Relaxed structures: LaCl3

In LaCl3, every Cl atom was replaced by F, Br or I. Each began in the structure of LaCl3, and the atoms and the lattice relaxed within its symmetry.

LaF3 (P63/m), relaxed in PBE (VASP):
{"group": "P6_3/m", "cell": {"a": 6.308, "c": 3.902}, "sites": [["F", "6h", 0.0855, 0.6721, 0.25], ["La", "2d", "1/3", "2/3", 0.75]]}
